Relaxed structures: AlGaP2

One point defect at a time was put into AlGaP2: Al vacancy; Ga vacancy; Al-on-Ga antisite. The perfect cell has 32 atoms. Its lattice was held, and the atoms relaxed.

A neutral Al vacancy in AlGaP2 (P-4m2), 32-atom cell, spin-polarized, relaxed in PBEsol (VASP):
{"group": "I-42m", "cell": {"a": 10.916, "c": 10.895}, "sites": [["Al", "2b", 0, 0, 0.5], ["Al", "4c", 0, 0.5, 0], ["Al", "8i", 0.2461, 0.2461, 0.9995], ["Ga", "16j", 0.0009, 0.2466, 0.7528], ["P", "8i", 0.1173, 0.1173, 0.8807], ["P", "8i", 0.1264, 0.1264, 0.375], ["P", "16j", 0.1255, 0.3745, 0.1262]]}
